Relaxed structures: CaRuNiSi2

In CaRuNiSi2, one Ca atom in 5 was replaced by Na or Zr. All runs used one cell of 25 atoms, in which the atoms and the lattice relaxed.

CaRuNiSi2 (I-4m2), relaxed in HSEsol:
{"group": "I-4m2", "cell": {"a": 3.937, "c": 9.977}, "sites": [["Ca", "2a", 0, 0, 0], ["Ni", "2d", 0, 0.5, 0.75], ["Ru", "2c", 0, 0.5, 0.25], ["Si", "4e", 0, 0, 0.3712]]}

CaRuNiSi2 (I-4m2), relaxed in HSE06:
{"group": "I-4m2", "cell": {"a": 3.968, "c": 10.045}, "sites": [["Ca", "2a", 0, 0, 0], ["Ni", "2d", 0, 0.5, 0.75], ["Ru", "2c", 0, 0.5, 0.25], ["Si", "4e", 0, 0, 0.3709]]}

Na substituting for Ca in CaRuNiSi2 (I-4m2), 1 in 5, relaxed in r2SCAN:
{"group": "I-4", "cell": {"a": 8.868, "c": 10.054}, "sites": [["Ca", "8g", 0.1002, 0.3012, 0.4998], ["Na", "2a", 0, 0, 0], ["Ni", "2c", 0, 0.5, 0.25], ["Ni", "8g", 0.0997, 0.8, 0.7487], ["Ru", "2d", 0, 0.5, 0.75], ["Ru", "8g", 0.0995, 0.8008, 0.2498], ["Si", "4e", 0, 0, 0.3733], ["Si", "8g", 0.0996, 0.2992, 0.8724], ["Si", "8g", 0.1007, 0.2991, 0.1284]]}

Na substituting for Ca in CaRuNiSi2 (I-4m2), 1 in 5, relaxed in PBEsol:
{"group": "I-4", "cell": {"a": 8.818, "c": 10.004}, "sites": [["Ca", "8g", 0.1, 0.301, 0.4998], ["Na", "2a", 0, 0, 0], ["Ni", "2c", 0, 0.5, 0.25], ["Ni", "8g", 0.0997, 0.7999, 0.7487], ["Ru", "2d", 0, 0.5, 0.75], ["Ru", "8g", 0.0995, 0.8009, 0.2497], ["Si", "4e", 0, 0, 0.3745], ["Si", "8g", 0.0997, 0.2994, 0.8738], ["Si", "8g", 0.1008, 0.2994, 0.1271]]}

Na substituting for Ca in CaRuNiSi2 (I-4m2), 1 in 5, relaxed in HSE06:
{"group": "I-4", "cell": {"a": 8.861, "c": 10.02}, "sites": [["Ca", "8g", 0.1001, 0.3011, 0.4999], ["Na", "2a", 0, 0, 0], ["Ni", "2c", 0, 0.5, 0.25], ["Ni", "8g", 0.0998, 0.7999, 0.7487], ["Ru", "2d", 0, 0.5, 0.75], ["Ru", "8g", 0.0997, 0.8006, 0.2499], ["Si", "4e", 0, 0, 0.3718], ["Si", "8g", 0.0994, 0.2991, 0.8711], ["Si", "8g", 0.1006, 0.2989, 0.1297]]}

Zr substituting for Ca in CaRuNiSi2 (I-4m2), 1 in 5, relaxed in r2SCAN:
{"group": "I-4", "cell": {"a": 8.823, "c": 9.986}, "sites": [["Ca", "8g", 0.0987, 0.2992, 0.5003], ["Ni", "2c", 0, 0.5, 0.25], ["Ni", "8g", 0.1003, 0.8007, 0.7503], ["Ru", "2d", 0, 0.5, 0.75], ["Ru", "8g", 0.1, 0.7989, 0.2505], ["Si", "4e", 0, 0, 0.372], ["Si", "8g", 0.0975, 0.2959, 0.8742], ["Si", "8g", 0.0996, 0.295, 0.1236], ["Zr", "2a", 0, 0, 0]]}

Zr substituting for Ca in CaRuNiSi2 (I-4m2), 1 in 5, relaxed in PBEsol:
{"group": "I-4", "cell": {"a": 8.766, "c": 9.952}, "sites": [["Ca", "8g", 0.099, 0.2995, 0.5003], ["Ni", "2c", 0, 0.5, 0.25], ["Ni", "8g", 0.1004, 0.8007, 0.75], ["Ru", "2d", 0, 0.5, 0.75], ["Ru", "8g", 0.1, 0.7989, 0.2508], ["Si", "4e", 0, 0, 0.3736], ["Si", "8g", 0.0973, 0.2959, 0.8752], ["Si", "8g", 0.0994, 0.2949, 0.1227], ["Zr", "2a", 0, 0, 0]]}

Zr substituting for Ca in CaRuNiSi2 (I-4m2), 1 in 5, relaxed in HSEsol:
{"group": "I-4", "cell": {"a": 8.739, "c": 9.895}, "sites": [["Ca", "8g", 0.0991, 0.2991, 0.5003], ["Ni", "2c", 0, 0.5, 0.25], ["Ni", "8g", 0.1003, 0.8006, 0.7496], ["Ru", "2d", 0, 0.5, 0.75], ["Ru", "8g", 0.0997, 0.799, 0.2508], ["Si", "4e", 0, 0, 0.3715], ["Si", "8g", 0.0972, 0.2956, 0.8731], ["Si", "8g", 0.0998, 0.2946, 0.1245], ["Zr", "2a", 0, 0, 0]]}

Zr substituting for Ca in CaRuNiSi2 (I-4m2), 1 in 5, relaxed in HSE06:
{"group": "I-4", "cell": {"a": 8.807, "c": 9.957}, "sites": [["Ca", "8g", 0.099, 0.2991, 0.5003], ["Ni", "2c", 0, 0.5, 0.25], ["Ni", "8g", 0.1003, 0.8005, 0.7496], ["Ru", "2d", 0, 0.5, 0.75], ["Ru", "8g", 0.0997, 0.7991, 0.2506], ["Si", "4e", 0, 0, 0.3711], ["Si", "8g", 0.0972, 0.2955, 0.873], ["Si", "8g", 0.0999, 0.2945, 0.1247], ["Zr", "2a", 0, 0, 0]]}
